PdPt5Cu4 (P2/m)

This crystal was built from Ni3Cu2 (R-3m) by replacing Ni by Pd, then replacing Pd by Pt, then replacing 16.7% of the Pt by Pd in an ordered pattern.

We optimised the atoms and lattice with plane-wave PBEsol in our DFT code, keeping the symmetry. We then ran r2SCAN (VASP) on the result. For comparison we relaxed it with the hybrid HSE06 (our DFT code) and the machine-learned potential PET-OMat-S.

Computing times, on virtual CPUs of a shared AMD EPYC server
Method | k-points | One run
PBEsol (our DFT code) | 12×7×3 | 70 s on 1 CPU
r2SCAN (VASP) | 12×7×3 | not given
MS1 (VASP) | 12×7×3 | not given
HISS (our DFT code) | 11×7×3 | 69 s on 8 CPUs
HSE06 (our DFT code) | 11×7×3 | 67 s on 8 CPUs
PET-OMat-S | n/a | under 1 s on 1 CPU
One run is the wall time to compute the 10-atom cell from scratch, at fixed geometry with those k-points, plus any analysis of its bands, orbitals and charges, which differs between methods.

HSE06 tends to make a metal's bands too wide and its moments too large, so a GGA is often nearer to measurement. The density of states is a broadened average over interpolated bands, and can be 20% or more from the value at the Fermi level itself. A review of the runs doubts the density of states from HISS (our DFT code) and HSE06 (our DFT code), as the k-mesh, or the interpolation on it, may be too coarse.

The crystal is monoclinic, P2/m (No. 10), with a = 4.682 Å, b = 2.696 Å, c = 10.959 Å, β = 98.3°. Its sites are Pd 1a (0, 0, 0); Pt 1e (1/2, 1/2, 0), 2n (0.095, 1/2, 0.7835), 2m (0.405, 0, 0.2160); Cu 2m (0.197, 0, 0.5888), 2n (0.304, 1/2, 0.4106).

Property | Method and value
Formation energy (eV/atom) | PBEsol gives −0.061, HSE06 gives −0.112, PET-OMat-S gives −0.077
Volume per atom (Å³) | PBEsol gives 13.69, HSE06 gives 13.99, PET-OMat-S gives 14.23
Bulk modulus (GPa) | PET-OMat-S gives 193
Density of states within 0.4 eV of E_F (states/eV per atom) | PBEsol gives 0.82, HSE06 gives 0.56, r2SCAN gives 0.75

It has no band gap in PBEsol, and the states at the Fermi level are mainly Pt d. It has none in HISS or HSE06 either.

At 0 K, PET-OMat-S finds no imaginary vibration in a supercell of 80 atoms. Its PBEsol energy of mixing from Pt3Cu2 and Pd3Cu2 in the R-3m structure is −17 meV/atom.